Computed properties of Pb3MnBi2O9 (P-3m1)

This crystal was built from Ba3MnBi2O9 (P-3m1) by replacing Ba by Pb.

How was it computed?
The geometry is from r2SCAN (our DFT code, 500 eV cutoff) under symmetry constraints. Values from the hybrid HSE06 (our DFT code) and PBEsol (our DFT code) follow a separate relaxation.

Computing times, on virtual CPUs of a shared AMD EPYC server
Method | k-points | One run
r2SCAN (our DFT code) | 6×6×4 | 85 s on 1 CPU
r2SCAN (VASP) | 6×6×4 | not given
PBEsol (our DFT code) | 6×6×4 | 55 s on 1 CPU
r2SCAN (our DFT code, second run) | 6×6×4 | 76 s on 1 CPU
TM (VASP) | 6×6×4 | not given
HSE06 (our DFT code) | 6×6×4 | 48 s on 12 CPUs
HSEsol (our DFT code) | 6×6×4 | 46 s on 12 CPUs
PBEsol+DMFT (w2dynamics) | 6×6×4 | not given
One run is the wall time to compute the 15-atom cell from scratch, at fixed geometry with those k-points, plus any analysis of its bands, orbitals and charges, which differs between methods. DMFT's k-points and times are for primitive cells, which can have fewer atoms, and one run covers its bands and all the iterations of its loop.

A machine-learned potential finds that this structure, once disturbed, distorts and gains at least 50 meV per atom. The formation energy's elemental references include antiferromagnetic fcc Mn. HSE06 tends to make a metal's bands too wide and its moments too large, so a GGA is often nearer to measurement. The density of states is a broadened average over interpolated bands, and can be 20% or more from the value at the Fermi level itself. The spins were started parallel, and another order may lie lower.

Where are the atoms?
data_Pb3MnBi2O9
_symmetry_space_group_name_H-M 'P-3m1'
_symmetry_Int_Tables_number 164
_cell_length_a 5.808
_cell_length_b 5.808
_cell_length_c 7.352
_cell_angle_alpha 90
_cell_angle_beta 90
_cell_angle_gamma 120
loop_
_atom_site_label
_atom_site_fract_x
_atom_site_fract_y
_atom_site_fract_z
O1 0 0.5 0
O2 0.3177 0.1588 0.3532
Mn1 0 0 0.5
Pb1 0 0 0
Pb2 0.3333 0.6667 0.3723
Bi1 0.6667 0.3333 0.1744

What does the calculation predict?
Method | Formation energy (eV/atom) | Spin moment per atom (μB) | Volume per atom (Å³) | Density of states within 0.4 eV of E_F (states/eV per atom)
r2SCAN | −1.214 | 0.22 | 14.32 | 0.09
HSE06 | −0.950 | 0.22 | 14.25 | 0.07
PBEsol | −1.110 | 0.21 | 14.19 | 0.11

It has no band gap in r2SCAN, and the states at the Fermi level are mainly O p and Bi s. It has none in HSE06 or HSEsol either. Dynamical mean-field theory (PBEsol+DMFT in w2dynamics; U = 6.8 eV and J = 0.76 eV on Mn d; a static U of 8 eV on O p) describes the paramagnet at 600 K. Such results depend on U and J, and some true Mott insulators stay metals. The paramagnet is a bad metal, in which d electrons of Mn scatter too strongly to form quasiparticles, so it has no mass enhancement. It has unscreened d moments of up to 3.2 μB.

What is known of its stability?
At 0 K, PBEsol finds it unstable, with imaginary vibration at the zone centre (down to 269i cm⁻¹).